MoCo5 (Cmmm)

MoCo5 was derived from MoIr5 (Cmmm) by replacing Ir by Co.

We optimised the atoms and lattice with plane-wave r2SCAN in VASP, keeping the symmetry. For comparison we relaxed it with PBEsol (VASP) and the machine-learned potential PET-OMat-S.

Computing times, on virtual CPUs of a shared Intel Xeon server
Method | k-points | One run
r2SCAN (VASP) | 11×11×10 | 9.3 min on 16 CPUs
PBEsol (VASP) | 11×11×10 | 4 min on 4 CPUs
PET-OMat-S | n/a | under 1 s on 1 CPU
One run is the wall time to compute the 6-atom cell from scratch, at fixed geometry with those k-points, plus any analysis of its bands, orbitals and charges, which differs between methods.

r2SCAN tends to overstate a metal's moments. The density of states is a broadened average over interpolated bands, and can be 20% or more from the value at the Fermi level itself. Bulk MoCo5 was computed with parallel spins. At its relaxed geometry under PBEsol, the lower of two antiparallel starts ends within 15 meV per magnetic atom, so the true order is left open. That test may not hold for r2SCAN, which finds much larger moments.

Property | Method and value
Formation energy (eV/atom) | r2SCAN gives 0.141, PBEsol gives 0.024, PET-OMat-S gives 0.045
Spin moment per atom (μB) | r2SCAN gives 1.11, PBEsol gives 0.66
Volume per atom (Å³) | r2SCAN gives 11.35, PBEsol gives 10.86, PET-OMat-S gives 11.32
Bulk modulus (GPa) | PET-OMat-S gives 179
Density of states at E_F (states/eV per atom) | r2SCAN gives 0.92, PBEsol gives 1.32

It has no band gap in r2SCAN, and the states at the Fermi level are mainly Co d.

At 0 K, PET-OMat-S finds no imaginary vibration in a supercell of 48 atoms. In r2SCAN it is unstable against its elements.

data_MoCo5
_symmetry_space_group_name_H-M 'Cmmm'
_symmetry_Int_Tables_number 65
_cell_length_a 3.522
_cell_length_b 10.946
_cell_length_c 3.534
_cell_angle_alpha 90
_cell_angle_beta 90
_cell_angle_gamma 90
loop_
_atom_site_label
_atom_site_fract_x
_atom_site_fract_y
_atom_site_fract_z
Mo1 0 0 0
Co1 0 0.5 0.5
Co2 0 0.3281 0
Co3 0 0.1723 0.5